Crystal record: Co8NiPd (Pmmm)

Co8NiPd was derived from Co4Ni (Immm) by making a 1 + 1 superlattice of Ni and Pd (001) planes ({110} on the underlying cubic axes).

How was it computed?
The geometry is from PBEsol (VASP, 450 eV cutoff) under symmetry constraints. Single-point runs followed with r2SCAN (VASP) and MVS (VASP). Values from the machine-learned potential MACE-MPA-0 follow a separate relaxation.

Computing times, on virtual CPUs of a shared Intel Xeon server
Method | k-points | One run
PBEsol (VASP) | 12×8×3 | not given
r2SCAN (VASP) | 12×8×3 | not given
MVS (VASP) | 12×8×3 | not given
MACE-MPA-0 | n/a | under 1 s on 1 CPU
PBEsol+DMFT (w2dynamics) | 14×10×4 | 20 min on 16 CPUs
One run is the wall time to compute the 10-atom cell from scratch, at fixed geometry with those k-points, plus any analysis of its bands, orbitals and charges, which differs between methods. DMFT's k-points and times are for primitive cells, which can have fewer atoms, and one run covers its bands and all the iterations of its loop.

MVS is the meta-GGA “made very simple”, a forerunner of SCAN. The density of states is a broadened average over interpolated bands, and can be 20% or more from the value at the Fermi level itself. The spins were started parallel, and another order may lie lower.

Where are the atoms?
{"space_group": "Pmmm (No. 47)", "abc_angstrom": [2.5, 3.47, 12.532], "angles": [90, 90, 90], "sites": [["Co", "2t", 0.5, 0.5, 0.3057], ["Co", "2q", 0, 0, 0.2081], ["Co", "2t", 0.5, 0.5, 0.1158], ["Co", "2q", 0, 0, 0.4012], ["Pd", "1a", 0, 0, 0], ["Ni", "1h", 0.5, 0.5, 0.5]]}

What does the calculation predict?
Formation energy (eV/atom): PBEsol gives 0.041, MACE-MPA-0 gives 0.038
Spin moment per atom (μB): PBEsol gives 1.42, r2SCAN gives 1.56, MVS gives 1.56
Volume per atom (Å³): PBEsol gives 10.87, MACE-MPA-0 gives 11.45
Bulk modulus (GPa): MACE-MPA-0 gives 192
Density of states within 0.4 eV of E_F (states/eV per atom): PBEsol gives 1.11, r2SCAN gives 0.86, MVS gives 0.96

It has no band gap in PBEsol, and the states at the Fermi level are mainly Co d. Dynamical mean-field theory (PBEsol+DMFT in w2dynamics; U = 7.3 eV and J = 0.88 eV on Co d; U = 8.5 eV and J = 0.93 eV on Ni d; U = 5.1 eV and J = 0.7 eV on Pd d) describes the paramagnet at 600 K. Such results depend on U and J. The paramagnet is a metal whose quasiparticles are damped, so its mass enhancement is rough. It has a mass enhancement of 2.4 and unscreened d moments of up to 1.0 μB.

What is known of its stability?
At 0 K, MACE-MPA-0 finds no imaginary vibration in a supercell of 80 atoms. In PBEsol it is unstable against its elements.